Relaxed structures: MgCO3

In MgCO3, every Mg atom was replaced by Mn or Fe. Each began in the structure of MgCO3, and the atoms and the lattice relaxed within its symmetry.

MgCO3 (R-3c), relaxed in PBEsol (Quantum ESPRESSO):
{"group": "R-3c", "cell": {"a": 4.65, "c": 14.934}, "sites": [["C", "6a", 0, 0, 0.25], ["Mg", "6b", 0, 0, 0], ["O", "18e", 0, 0.2775, 0.75]]}

FeCO3 (R-3c), spin-polarized, relaxed in r2SCAN (GPAW):
{"group": "R-3c", "cell": {"a": 4.707, "c": 15.094}, "sites": [["C", "6a", 0, 0, 0.25], ["Fe", "6b", 0, 0, 0], ["O", "18e", 0, 0.2735, 0.75]]}

FeCO3 (R-3c), held on the lattice of MgCO3, spin-polarized, relaxed in PBEsol (Quantum ESPRESSO):
{"group": "R-3c", "cell": {"a": 4.65, "c": 14.934}, "sites": [["C", "6a", 0, 0, 0.25], ["Fe", "6b", 0, 0, 0], ["O", "18e", 0, 0.278, 0.25]]}
